Magnetic moments of Co4Cd8C (Fd-3m)

The starting structure is that of Mg8Pt4B (Fd-3m), with Pt replaced by Co, Mg replaced by Cd, and B replaced by C.

VASP relaxed the atoms and the lattice in PBE, with PBE PAW potentials (C, Co, Cd), a 520 eV cutoff, Gaussian smearing of 0.1 eV and 4×4×4 k-points along the computed cell's own vectors. The spins are collinear and spin–orbit coupling is left out, so no moment has an orbital part. An atom's moment is the part within a sphere round it, so the atoms' moments needn't add up to the cell's. In a test, a search of spin orders like the one below ended with antiparallel spins for three in four known antiferromagnets, and with parallel ones for seven in eight ferromagnets.

Computing times, on virtual CPUs of a shared server
Method | k-points | Work | Runs | Total CPU time
PBE (VASP) | 4×4×4 | 1 cell of 26 atoms, relaxed | 4 | 3.1 h
A total includes any relaxation, mostly from another method's geometry, and further runs for band edges, spin states, other properties or references, whose cells and meshes can differ.

The PBE formation energy is against the pure elements, each relaxed by the same method, and has no fitted corrections. In a test on known compounds, such values lay typically 0.05 eV per atom from measured enthalpies, and over 0.18 in one case of ten.

The crystal is cubic, Fd-3m (No. 227, origin choice 1), with a = 12.071 Å. These and the sites are of the conventional cell, and the computed one has 26 atoms.

Element | Site | Position | Spin moment in PBE (μB)
C | 8b | 0, 0, 1/2 | −0.01
Co | 32e | 0.0876, 0.0876, 0.4124 | 0.42
Cd | 48f | 0, 0, 0.1890 | 0.00
Cd | 16d | 0.1250, 0.1250, 0.6250 | 0.00

Property | Method and value
Net spin moment of the 26-atom cell | PBE gives 3.37 μB
Formation energy | PBE gives 0.191 eV/atom
Volume | PBE gives 16.91 Å³ per atom

In PBE the state given has parallel spins, and no gap or one of under 0.1 eV. Its spins started with sizes of 2.5 μB on Co. The crystal was first relaxed from a start with parallel spins, and two other patterns of signs were then tried at that geometry. The first state is the one given. The nearest other had antiparallel spins that cancel, and lay 6 meV per atom of Co above it. So small a difference leaves the true order open. The relaxation kept the symmetry of the atoms and their starting spins. Any distortions of under 0.02 Å were then averaged out.

As the formation energy is positive, the crystal is unstable against its elements in this method.